Trigonal Cs3RbK2BiAs from first principles

This crystal was built from Cs3RbK2Bi2 (P3m1) by making a 1 + 1 superlattice of Bi and As (0001) planes.

VASP relaxed the cell in HSE06, with PBE PAW potentials (K_sv, As, Rb_sv, Cs_sv, Bi_d), a 450 eV cutoff, Gaussian smearing of 0.1 eV, 25% exact exchange screened at 0.2 1/Å, and energies, forces and stresses corrected to twice the k-points along each axis by r2SCAN's change. That geometry also served for OFR2 (VASP). A copy was also relaxed with r2SCAN (VASP) and the machine-learned potential PET-OMAD-S.

Computing times, on virtual CPUs of a shared Intel Xeon server
Method | k-points | One run
HSE06 (VASP) | 4×4×2 | 16 min on 16 CPUs
r2SCAN (VASP) | 7×7×3 | 2.8 min on 4 CPUs
OFR2 (VASP) | 7×7×3 | 38 min on 1 CPU
r2SCAN+rVV10 (VASP) | 7×7×3 | 9 min on 2 CPUs
HSE12s (VASP) | 4×4×2 | 6.9 min on 16 CPUs
PET-OMAD-S | n/a | under 1 s on 1 CPU
One run is the wall time to compute the 8-atom cell from scratch, at fixed geometry with those k-points, plus any analysis of its bands, orbitals and charges, which differs between methods. Semilocal runs correct the energies, forces and stresses of HSE06 (VASP) for a coarse k-mesh, and a single run's time leaves them out.

Spin-orbit coupling is left out of the properties listed below, though the crystal holds Bi. OFR2 is an orbital-free form of r2SCAN, made for metals, which takes the density's Laplacian in place of the kinetic energy density. OFR2 typically makes a semiconductor's gap 1.0 eV too narrow. The HSE06 k-mesh is coarse, which can put its gap about 0.05 eV off.

The crystal is trigonal (P3m1). Its primitive cell in fractional coordinates:
a, b, c = 6.186, 6.186, 11.749 Å; α, β, γ = 90°, 90°, 120°
K 0.3333 0.6667 0.1617
K 0.3333 0.6667 0.675
Rb 0.6667 0.3333 0.8306
Cs 0 0 0.992
Cs 0 0 0.34
Cs 0.6667 0.3333 0.5111
As 0 0 0.6709
Bi 0.6667 0.3333 0.164

At 0 K, PET-OMAD-S finds no imaginary vibration in a supercell of 32 atoms.

Property | HSE06 | r2SCAN | PET-OMAD-S | OFR2
Band gap (eV) | 0.43 | 0.30 | n/a | 0.11
Formation energy (eV/atom) | −0.363 | −0.465 | −0.338 | n/a
Volume per atom (Å³) | 48.67 | 48.20 | 45.91 | n/a
Bulk modulus (GPa) | n/a | n/a | 11 | n/a

In HSE06 the valence edge is mainly Bi p and As p; the conduction edge is mainly Cs s, Bi s and As s.